Relaxed structures: CoAl3

A uniaxial stress strained CoAl3 along [100]. Positive strain is tensile. The atoms and the rest of the lattice relaxed, so that the only stress is the imposed one.

CoAl3 (P4/mmm), -1.2% uniaxial strain along [100], relaxed in PBE (VASP):
{"group": "Pmmm", "cell": {"a": 2.721, "b": 2.762, "c": 7.508}, "sites": [["Al", "1c", 0, 0, 0.5], ["Al", "2t", 0.5, 0.5, 0.2044], ["Co", "1a", 0, 0, 0]]}

CoAl3 (P4/mmm), +1.2% uniaxial strain along [100], relaxed in PBE (VASP):
{"group": "Pmmm", "cell": {"a": 2.748, "b": 2.787, "c": 7.45}, "sites": [["Al", "1c", 0, 0, 0.5], ["Al", "2t", 0.5, 0.5, 0.2041], ["Co", "1a", 0, 0, 0]]}

CoAl3 (P4/mmm), +2.4% uniaxial strain along [100], relaxed in PBE (VASP):
{"group": "Pmmm", "cell": {"a": 2.744, "b": 2.82, "c": 7.413}, "sites": [["Al", "1c", 0, 0, 0.5], ["Al", "2t", 0.5, 0.5, 0.2038], ["Co", "1a", 0, 0, 0]]}

CoAl3 (P4/mmm), +2.4% uniaxial strain along [100], other dimensions held, relaxed in PBE (VASP):
{"group": "Pmmm", "cell": {"a": 2.754, "b": 2.82, "c": 7.48}, "sites": [["Al", "1c", 0, 0, 0.5], ["Al", "2t", 0.5, 0.5, 0.2028], ["Co", "1a", 0, 0, 0]]}
